Computed properties of LaLuCN2O2 (P3m1)

This crystal was built from LaYCN2O2 (P3m1) by replacing Y by Lu.

How was it computed?
Structure relaxed by HSE06 in the program VASP. Also run on that structure: r2SCAN+rVV10 (VASP). Relaxed separately: r2SCAN (VASP) and the machine-learned potential SevenNet-l3i5.

Computing times, on virtual CPUs of a shared AMD EPYC server
Method | k-points | One run
HSE06 (VASP) | 4×4×2 | 5.7 min on 8 CPUs
r2SCAN (VASP) | 8×8×3 | 4.5 min on 1 CPU
r2SCAN+rVV10 (VASP) | 8×8×3 | 6.1 min on 1 CPU
mBEEF (VASP) | 8×8×3 | 2.1 min on 2 CPUs
DD-r2SCANH (VASP) | 4×4×2 | 6 min on 4 CPUs
HSE06+BSE (VASP) | 8×8×3 | 14 min on 16 CPUs
SevenNet-l3i5 | n/a | under 1 s on 1 CPU
One run is the wall time to compute the 7-atom cell from scratch, at fixed geometry with those k-points, plus any analysis of its bands, orbitals and charges, which differs between methods. One run of DD-r2SCANH (VASP) leaves out the run for its permittivity. Semilocal runs correct the energies, forces and stresses of HSE06 (VASP) for a coarse k-mesh, and a single run's time leaves them out. The time of a method with +BSE in its name includes its semilocal bands and screening, but not the run whose gap it borrows.

The formation energy's elemental references include diamond-cubic C. The HSE06 k-mesh is coarse, which can put its gap about 0.05 eV off.

Where are the atoms?
The crystal is trigonal (P3m1). Its primitive cell in extended XYZ format, in Å:
7
Lattice="3.8248 0 0 -1.9124 3.3123 0 0 0 8.2527" pbc="T T T"
C 1.912 1.104 5.549
N 1.912 1.104 4.325
N 1.912 1.104 6.777
O 0 0 2.447
O 0 2.208 0.756
Lu 0 2.208 2.969
La 0 0 0.02

La has 3 N at 2.67 and 4 O at 2.33 to 2.43 Å; Lu has 3 N at 2.59 and 4 O at 2.21 to 2.27 Å.

What does the calculation predict?
Property | Method and value
Band gap (eV) | HSE06 gives 5.12, r2SCAN gives 4.22, r2SCAN+rVV10 gives 4.08
Formation energy (eV/atom) | HSE06 gives −2.226, r2SCAN gives −2.358, SevenNet-l3i5 gives −2.183
Volume per atom (Å³) | HSE06 gives 14.94, r2SCAN gives 14.90, SevenNet-l3i5 gives 14.95
Bulk modulus (GPa) | SevenNet-l3i5 gives 114
Harmonic-mean electron mass (m_e) | r2SCAN gives 0.796
Shear modulus (GPa) | SevenNet-l3i5 gives 28
Debye temperature from elasticity (K) | SevenNet-l3i5 gives 292

In HSE06 the gap is nearly direct.

What is known of its stability?
At 0 K, PBEsol in the program VASP finds no imaginary vibration at the zone centre.